Computed properties of HfTiSi4 (P2/c)

The starting structure is that of TiSi2 (Fddd), with 1/2 of the Ti replaced by Hf in one ordered arrangement.

Method
Structure relaxed by PBEsol in the program Quantum ESPRESSO. Relaxed separately: the machine-learned potential PET-OMAD-S.

Computing times, on virtual CPUs of a shared server
Method | k-points | One run
PBEsol (Quantum ESPRESSO) | 7×4×7 | 2.4 min on 8 CPUs
PET-OMAD-S | n/a | under 1 s on 1 CPU
One run is the wall time to compute the 12-atom cell from scratch, at fixed geometry with those k-points, plus any analysis of its bands, orbitals and charges, which differs between methods.

The density of states is a broadened average over interpolated bands, and can be 20% or more from the value at the Fermi level itself.

Properties
Property | PBEsol | PET-OMAD-S
Formation energy (eV/atom) | −0.621 | −0.626
Volume per atom (Å³) | 14.82 | 14.85
Bulk modulus (GPa) | n/a | 135
Density of states within 0.4 eV of E_F (states/eV per atom) | 0.34 | n/a
Highest phonon at Γ (cm⁻¹) | n/a | 395

It has no band gap in PBEsol, and the states at the Fermi level are mainly Ti d, Si p and Hf d.

Stability
At 0 K, PBEsol in the program VASP finds no imaginary vibration at the zone centre.

Structure
The crystal is monoclinic (P2/c). Its primitive cell in extended XYZ format, in Å:
12
Lattice="4.8438 0 0.0232 0 8.6881 0 -2.383 0 4.2137" pbc="T T T"
Si 0.68 1.133 1.745
Si 2.972 1.133 0.385
Si 3.073 3.303 1.732
Si 0.579 3.303 0.398
Si 1.882 5.385 3.839
Si -0.612 5.385 2.505
Si -0.512 7.555 3.852
Si 1.781 7.555 2.492
Ti 1.826 5.423 1.065
Ti 0.635 3.265 3.172
Hf -1.787 1.095 3.16
Hf -0.596 7.593 1.053